Orthorhombic Gd2MnFe2 from first principles

Gd2MnFe2 was built from Y2MnCo2 (Immm) by replacing Y by Gd, then replacing Co by Fe.

Method
PBEsol: plane-wave DFT, gave the structure
MACE-MPA-0: machine-learned potential, relaxed for itself

Computing times, on virtual CPUs of a shared AMD EPYC server
Method | k-points | One run
PBEsol | 11×11×11 | 3.3 min on 1 CPU
MACE-MPA-0 | n/a | under 1 s on 1 CPU
PBEsol+DMFT (w2dynamics) | 10×10×10 | not given
One run is the wall time to compute the 5-atom cell from scratch, at fixed geometry with those k-points, plus any analysis of its bands, orbitals and charges, which differs between methods. DMFT's k-points and times are for primitive cells, which can have fewer atoms, and one run covers its bands and all the iterations of its loop.

The formation energy's elemental references include antiferromagnetic fcc Mn. PBEsol: Without U the 4f levels lie too near the Fermi level. The density of states is a broadened average over interpolated bands, and can be 20% or more from the value at the Fermi level itself. Bulk Gd2MnFe2 was computed with one antiparallel order, which can lower its symmetry. At its relaxed geometry under PBEsol, the parallel order ends within 15 meV per magnetic atom, so the true order is left open.

Structure
The crystal is orthorhombic (Immm). Its primitive cell in POSCAR format:
Gd2MnFe2
1.0
-1.8683 2.5417 4.4711
1.8683 -2.5417 4.4711
1.8683 2.5417 -4.4711
Mn Fe Gd
1 2 2
Direct
0 0.5 0.5
0.2517 0 0.2517
0.7483 0 0.7483
0.3031 0.3031 0
0.6969 0.6969 0

Stability
At 0 K, PBEsol finds no imaginary vibration at the zone centre. In PBEsol it is unstable against its elements.

Properties
Property | PBEsol | MACE-MPA-0
Formation energy (eV/atom) | 0.029 | 0.047
Spin moment per atom (μB) | 2.60 | n/a
Volume per atom (Å³) | 16.99 | 18.62
Bulk modulus (GPa) | 108 | 66
Density of states at E_F (states/eV per atom) | 1.12 | n/a
Shear modulus (GPa) | 34 | 25

It has no band gap in PBEsol, and the states at the Fermi level are mainly Fe d and Mn d. r2SCAN in a DFT program has no result, as it relaxes the crystal to another structure. The hybrid HSE06 in a DFT program has no result, as it relaxes the crystal to another structure. Dynamical mean-field theory (PBEsol+DMFT in w2dynamics; U = 6.6 eV and J = 0.82 eV on Fe d; U = 6 eV and J = 0.76 eV on Mn d; no 4f states) describes the paramagnet at 600 K. Such results depend on U and J. The paramagnet is a Fermi liquid. It has a mass enhancement of 1.8 and unscreened d moments of up to 0.8 μB.